Relaxed structures: Ta4Co7Ag

One point defect at a time was put into Ta4Co7Ag: Co vacancy (next to 6 Co); Ta vacancy (next to 3 Ag, 9 Co and 4 Ta). The perfect cell has 36 atoms. Its lattice was held, and the atoms relaxed.

A neutral Co vacancy (next to 6 Co) in Ta4Co7Ag (R-3m), 36-atom cell, spin-polarized, relaxed in r2SCAN:
{"group": "C2/m", "cell": {"a": 8.253, "b": 14.294, "c": 8.657, "beta": 108.53}, "sites": [["Ag", "2d", 0, 0.5, 0.5], ["Ag", "4h", 0, 0.1638, 0.5], ["Co", "4g", 0, 0.333, 0], ["Co", "4i", 0.2414, 0, 0.2339], ["Co", "8j", 0.001, 0.2502, 0.758], ["Co", "8j", 0.0036, 0.4155, 0.7588], ["Co", "8j", 0.0038, 0.0816, 0.7673], ["Co", "8j", 0.2457, 0.3337, 0.2412], ["Ta", "4i", 0.1855, 0.5, 0.0626], ["Ta", "4i", 0.1973, 0, 0.5839], ["Ta", "8j", 0.1887, 0.1676, 0.0631], ["Ta", "8j", 0.1926, 0.332, 0.5818]]}

A neutral Co vacancy (next to 6 Co) in Ta4Co7Ag (R-3m), 36-atom cell, spin-polarized, relaxed in PBEsol:
{"group": "C2/m", "cell": {"a": 8.228, "b": 14.251, "c": 8.334, "beta": 109.21}, "sites": [["Ag", "2d", 0, 0.5, 0.5], ["Ag", "4h", 0, 0.1544, 0.5], ["Co", "4g", 0, 0.329, 0], ["Co", "4i", 0.2349, 0, 0.2316], ["Co", "8j", 0.0029, 0.2503, 0.2494], ["Co", "8j", 0.0059, 0.414, 0.7613], ["Co", "8j", 0.0093, 0.0803, 0.7859], ["Co", "8j", 0.2441, 0.3345, 0.2405], ["Ta", "4i", 0.1806, 0.5, 0.0462], ["Ta", "4i", 0.2112, 0, 0.601], ["Ta", "8j", 0.186, 0.1687, 0.0558], ["Ta", "8j", 0.1897, 0.3298, 0.5791]]}

A neutral Ta vacancy (next to 3 Ag, 9 Co and 4 Ta) in Ta4Co7Ag (R-3m), 36-atom cell, spin-polarized, relaxed in r2SCAN:
35
Lattice="-7.147 -4.1263 0 7.147 -4.1263 0 2.3823 1.3754 8.2083" pbc="T T T"
Co -0.025 -0.015 0.029
Ta 4.767 -2.754 0.479
Ta -0.001 -2.748 0.479
Ta -4.76 -2.748 0.745
Co -3.542 -4.817 1.93
Co 1.204 -4.785 1.93
Co 3.558 -4.785 1.932
Co -2.365 -2.779 1.932
Co -0.018 -6.9 1.95
Co -1.197 -4.812 2.026
Co 2.382 -2.757 2.026
Co -1.197 -0.691 2.042
Co 1.163 -0.692 1.95
Ta 0 -2.751 3.445
Ta 4.765 -2.751 3.445
Ag 0.17 -5.591 4.07
Ag -2.562 -1.479 4.089
Ag 2.39 -1.183 4.07
Ta -2.3 -4.169 4.81
Ta 2.386 -4.033 4.81
Ta -0.087 -0.05 4.782
Co 0.01 -4.125 6.19
Co 4.762 -4.123 6.215
Co -1.189 -2.067 6.215
Co 1.186 -2.059 6.185
Co 3.58 -2.055 6.19
Co 5.957 -2.07 6.185
Co 1.202 -6.205 6.272
Co -3.586 -2.071 6.324
Co 2.374 0.017 6.272
Ta -2.37 -4.092 7.701
Ta 2.418 -4.133 7.701
Ta -0.043 -0.025 7.688
Co 0.025 -2.764 8.168
Co 4.766 -2.723 8.168

A neutral Ta vacancy (next to 3 Ag, 9 Co and 4 Ta) in Ta4Co7Ag (R-3m), 36-atom cell, spin-polarized, relaxed in PBEsol:
35
Lattice="-7.1254 -4.1138 0 7.1254 -4.1138 0 2.3751 1.3713 7.8701" pbc="T T T"
Co -0.272 -0.157 0.164
Ta 0.008 -2.731 0.396
Ta 4.764 -2.741 0.396
Ta -4.799 -2.771 0.839
Co -3.563 -4.88 1.659
Co 1.117 -4.759 1.659
Co -0.132 -6.864 1.808
Co 3.596 -4.744 1.782
Co -2.31 -2.742 1.782
Co 1.115 -0.796 1.808
Co -1.242 -4.799 2.062
Co 2.348 -2.79 2.062
Co -1.212 -0.699 2.244
Ta 4.775 -2.787 3.329
Ta -0.026 -2.699 3.329
Ag 0.381 -5.632 3.863
Ag 2.438 -0.968 3.863
Ag -2.84 -1.64 4.017
Ta -2.138 -4.276 4.492
Ta 2.353 -3.827 4.492
Ta -0.13 -0.075 4.552
Co 5.979 -2.083 5.818
Co 1.186 -2.008 5.818
Co 0.049 -4.093 5.859
Co 3.605 -2.025 5.859
Co 4.748 -4.108 5.954
Co -1.184 -2.062 5.954
Co 1.235 -6.155 6.142
Co 2.412 0.034 6.142
Co -3.512 -2.028 6.471
Ta -2.315 -4.052 7.347
Ta 2.459 -4.093 7.347
Ta -0.121 -0.07 7.423
Co 0.168 -2.772 7.797
Co 4.809 -2.582 7.797
